Relaxed structures: BaSn2F5I

One point defect at a time was put into BaSn2F5I: F vacancy (site 2 of 3); I vacancy; Ba vacancy. The perfect cell has 36 atoms. Its lattice was held, and the atoms relaxed.

BaSn2F5I (Pmma), relaxed in r2SCAN:
{"group": "Pmma", "cell": {"a": 9.256, "b": 4.252, "c": 9.382}, "sites": [["Ba", "2e", 0.25, 0, 0.9693], ["F", "2f", 0.25, 0.5, 0.1627], ["F", "4i", 0.0597, 0, 0.1905], ["F", "4j", 0.0975, 0.5, 0.8841], ["I", "2e", 0.25, 0, 0.5765], ["Sn", "4j", 0.0386, 0.5, 0.2917]]}

BaSn2F5I (Pmma), relaxed in r2SCAN+rVV10:
{"group": "Pmma", "cell": {"a": 9.156, "b": 4.236, "c": 9.231}, "sites": [["Ba", "2e", 0.25, 0, 0.969], ["F", "2f", 0.25, 0.5, 0.1646], ["F", "4i", 0.0588, 0, 0.1924], ["F", "4j", 0.0973, 0.5, 0.8839], ["I", "2e", 0.25, 0, 0.5724], ["Sn", "4j", 0.0384, 0.5, 0.2958]]}

A neutral F vacancy (site 2 of 3) in BaSn2F5I (Pmma), 36-atom cell, spin-polarized, relaxed in r2SCAN:
35
Lattice="0 -8.5035 0 9.2559 0 0 0 4.2517 9.3822" pbc="T T T"
Ba 2.173 0 0.225
Ba 2.48 -4.252 0.389
F 3.748 -6.494 1.098
F 0.916 -6.282 1.094
F 0.916 -2.221 1.094
F 3.748 -2.01 1.098
F 6.945 -6.373 1.511
F 6.945 -2.13 1.511
F 8.815 0 1.726
F 5.023 -4.252 1.751
F 8.603 -4.252 1.846
F 5.35 0 1.871
Sn 5.002 -6.458 2.748
Sn 8.894 -6.328 2.727
Sn 8.894 -2.176 2.727
Sn 5.002 -2.046 2.748
I 2.381 0 3.93
I 2.242 -4.252 4.016
I 6.916 -4.252 5.38
I 7.043 0 5.414
Sn 0.312 -1.893 6.567
Sn 0.312 1.893 6.567
Sn 4.228 -2.166 6.663
Sn 4.228 2.166 6.663
F 3.889 -4.252 7.465
F 0.365 -4.252 7.739
F 4.241 0 7.73
F 2.361 -2.04 7.885
F 2.361 2.04 7.885
F 5.536 -2.28 8.275
F 8.383 -1.873 8.287
F 8.383 1.873 8.287
F 5.536 2.28 8.275
Ba 7.176 -4.252 9.016
Ba 6.722 0 9.117

A neutral F vacancy (site 2 of 3) in BaSn2F5I (Pmma), 36-atom cell, spin-polarized, relaxed in PBEsol:
35
Lattice="0 -8.4333 0 9.2385 0 0 0 4.2167 9.0948" pbc="T T T"
Ba 2.157 0 0.2
Ba 2.48 -4.217 0.354
F 3.707 -6.447 1.047
F 3.707 -1.987 1.047
F 0.967 -6.228 1.098
F 0.967 -2.205 1.098
F 6.925 -6.314 1.553
F 6.925 -2.119 1.553
F 4.987 -4.217 1.715
F 8.819 0 1.71
F 8.61 -4.217 1.839
F 5.313 0 1.83
Sn 4.957 -6.396 2.732
Sn 8.904 -6.28 2.742
Sn 8.904 -2.154 2.742
Sn 4.957 -2.037 2.732
I 2.358 0 3.938
I 2.26 -4.217 4.005
I 6.865 -4.217 5.118
I 6.964 0 5.137
Sn 0.303 -1.931 6.291
Sn 0.303 1.931 6.291
Sn 4.268 -2.145 6.368
Sn 4.268 2.145 6.368
F 3.905 -4.217 7.235
F 0.36 -4.217 7.398
F 2.301 -2.015 7.541
F 4.243 0 7.451
F 2.301 2.015 7.541
F 5.587 -2.249 7.998
F 8.358 -1.884 8.042
F 8.358 1.884 8.042
F 5.587 2.249 7.998
Ba 7.144 -4.217 8.773
Ba 6.741 0 8.854

A neutral F vacancy (site 2 of 3) in BaSn2F5I (Pmma), 36-atom cell, spin-polarized, relaxed in r2SCAN+rVV10:
35
Lattice="0 -8.473 0 9.156 0 0 0 4.2365 9.2309" pbc="T T T"
Ba 2.193 0 0.226
Ba 2.387 -4.236 0.366
F 3.709 -6.429 1.056
F 0.909 -6.3 1.097
F 0.909 -2.173 1.097
F 3.709 -2.044 1.056
F 6.87 -6.35 1.506
F 6.87 -2.123 1.506
F 4.987 -4.236 1.769
F 8.552 -4.236 1.806
F 5.244 0 1.801
F 8.689 0 1.763
Sn 4.936 -6.425 2.728
Sn 8.795 -6.314 2.733
Sn 8.795 -2.159 2.733
Sn 4.936 -2.048 2.728
I 2.342 0 3.89
I 2.24 -4.236 3.989
I 6.825 -4.236 5.263
I 6.901 0 5.292
Sn 0.331 -1.91 6.444
Sn 0.331 1.91 6.444
Sn 4.206 -2.153 6.506
Sn 4.206 2.153 6.506
F 3.878 -4.236 7.335
F 0.381 -4.236 7.572
F 4.171 0 7.589
F 2.305 -2.047 7.73
F 2.305 2.047 7.73
F 5.493 -2.261 8.13
F 5.493 2.261 8.13
F 8.316 -1.88 8.173
F 8.316 1.88 8.173
Ba 7.093 -4.236 8.883
Ba 6.658 0 8.972

A neutral I vacancy in BaSn2F5I (Pmma), 36-atom cell, relaxed in r2SCAN:
{"group": "Amm2", "cell": {"a": 9.256, "b": 8.503, "c": 18.764}, "sites": [["Ba", "2a", 0, 0, 0.4846], ["Ba", "2a", 0, 0, 0.9839], ["Ba", "2b", 0.5, 0, 0.0142], ["Ba", "2b", 0.5, 0, 0.5166], ["F", "4c", 0.1918, 0, 0.0949], ["F", "4c", 0.1922, 0, 0.5959], ["F", "4c", 0.3112, 0, 0.9039], ["F", "4c", 0.3118, 0, 0.4046], ["F", "4d", 0, 0.2488, 0.0785], ["F", "4e", 0.5, 0.2497, 0.9192], ["F", "8f", 0.1534, 0.2493, 0.4412], ["F", "8f", 0.3482, 0.2489, 0.0589], ["I", "2a", 0, 0, 0.288], ["I", "2a", 0, 0, 0.7885], ["I", "2b", 0.5, 0, 0.7124], ["Sn", "8f", 0.2088, 0.2495, 0.1463], ["Sn", "8f", 0.2899, 0.2493, 0.3536]]}

A neutral I vacancy in BaSn2F5I (Pmma), 36-atom cell, relaxed in PBEsol:
{"group": "Amm2", "cell": {"a": 9.238, "b": 8.433, "c": 18.19}, "sites": [["Ba", "2a", 0, 0, 0.4856], ["Ba", "2a", 0, 0, 0.988], ["Ba", "2b", 0.5, 0, 0.014], ["Ba", "2b", 0.5, 0, 0.5144], ["F", "4c", 0.1885, 0, 0.5991], ["F", "4c", 0.193, 0, 0.0971], ["F", "4c", 0.3044, 0, 0.9016], ["F", "4c", 0.3067, 0, 0.403], ["F", "4d", 0, 0.2486, 0.0855], ["F", "4e", 0.5, 0.2486, 0.9158], ["F", "8f", 0.1465, 0.2487, 0.9397], ["F", "8f", 0.3508, 0.2486, 0.5588], ["I", "2a", 0, 0, 0.2815], ["I", "2b", 0.5, 0, 0.218], ["I", "2b", 0.5, 0, 0.7184], ["Sn", "8f", 0.2141, 0.2495, 0.1509], ["Sn", "8f", 0.2883, 0.2489, 0.3491]]}

A neutral I vacancy in BaSn2F5I (Pmma), 36-atom cell, relaxed in r2SCAN+rVV10:
{"group": "Amm2", "cell": {"a": 9.156, "b": 8.473, "c": 18.462}, "sites": [["Ba", "2a", 0, 0, 0.4849], ["Ba", "2a", 0, 0, 0.9837], ["Ba", "2b", 0.5, 0, 0.015], ["Ba", "2b", 0.5, 0, 0.5164], ["F", "4c", 0.1921, 0, 0.5973], ["F", "4c", 0.1941, 0, 0.0954], ["F", "4c", 0.3104, 0, 0.9033], ["F", "4c", 0.3111, 0, 0.4037], ["F", "4d", 0, 0.2481, 0.0805], ["F", "4e", 0.5, 0.2493, 0.9186], ["F", "8f", 0.1534, 0.2491, 0.4411], ["F", "8f", 0.3477, 0.2498, 0.0585], ["I", "2a", 0, 0, 0.2859], ["I", "2a", 0, 0, 0.7863], ["I", "2b", 0.5, 0, 0.7142], ["Sn", "8f", 0.2102, 0.249, 0.1483], ["Sn", "8f", 0.2901, 0.2492, 0.3516]]}

A neutral Ba vacancy in BaSn2F5I (Pmma), 36-atom cell, spin-polarized, relaxed in r2SCAN:
{"group": "Amm2", "cell": {"a": 9.256, "b": 8.503, "c": 18.764}, "sites": [["Ba", "2a", 0, 0, 0.4859], ["Ba", "2a", 0, 0, 0.9857], ["Ba", "2b", 0.5, 0, 0.5142], ["F", "4c", 0.1738, 0, 0.6042], ["F", "4c", 0.1782, 0, 0.1013], ["F", "4c", 0.3012, 0, 0.8922], ["F", "4c", 0.3035, 0, 0.4065], ["F", "4d", 0, 0.2487, 0.0828], ["F", "4e", 0.5, 0.245, 0.4095], ["F", "8f", 0.1491, 0.2475, 0.9398], ["F", "8f", 0.3349, 0.235, 0.5571], ["I", "2a", 0, 0, 0.286], ["I", "2a", 0, 0, 0.7818], ["I", "2b", 0.5, 0, 0.2327], ["I", "2b", 0.5, 0, 0.7214], ["Sn", "8f", 0.2107, 0.247, 0.1442], ["Sn", "8f", 0.2914, 0.2464, 0.8554]]}

A neutral Ba vacancy in BaSn2F5I (Pmma), 36-atom cell, spin-polarized, relaxed in PBEsol:
{"group": "Amm2", "cell": {"a": 9.238, "b": 8.433, "c": 18.19}, "sites": [["Ba", "2a", 0, 0, 0.4858], ["Ba", "2b", 0.5, 0, 0.0143], ["Ba", "2b", 0.5, 0, 0.5129], ["F", "4c", 0.1969, 0, 0.5949], ["F", "4c", 0.2051, 0, 0.108], ["F", "4c", 0.32, 0, 0.8976], ["F", "4c", 0.3228, 0, 0.395], ["F", "4d", 0, 0.246, 0.5916], ["F", "4e", 0.5, 0.2485, 0.9135], ["F", "8f", 0.1595, 0.2361, 0.4414], ["F", "8f", 0.3543, 0.2493, 0.0603], ["I", "2a", 0, 0, 0.2757], ["I", "2a", 0, 0, 0.7731], ["I", "2b", 0.5, 0, 0.225], ["I", "2b", 0.5, 0, 0.7211], ["Sn", "8f", 0.2094, 0.2472, 0.1477], ["Sn", "8f", 0.2861, 0.2465, 0.8519]]}

A neutral Ba vacancy in BaSn2F5I (Pmma), 36-atom cell, spin-polarized, relaxed in r2SCAN+rVV10:
{"group": "Amm2", "cell": {"a": 9.156, "b": 8.473, "c": 18.462}, "sites": [["Ba", "2a", 0, 0, 0.4866], ["Ba", "2a", 0, 0, 0.9852], ["Ba", "2b", 0.5, 0, 0.5164], ["F", "4c", 0.1759, 0, 0.1031], ["F", "4c", 0.1822, 0, 0.6031], ["F", "4c", 0.2958, 0, 0.8951], ["F", "4c", 0.3048, 0, 0.4066], ["F", "4d", 0, 0.2497, 0.5859], ["F", "4e", 0.5, 0.2475, 0.4137], ["F", "8f", 0.147, 0.2495, 0.9402], ["F", "8f", 0.3356, 0.2418, 0.5566], ["I", "2a", 0, 0, 0.2792], ["I", "2a", 0, 0, 0.7737], ["I", "2b", 0.5, 0, 0.2168], ["I", "2b", 0.5, 0, 0.7191], ["Sn", "8f", 0.2141, 0.2454, 0.1461], ["Sn", "8f", 0.2933, 0.2459, 0.8557]]}
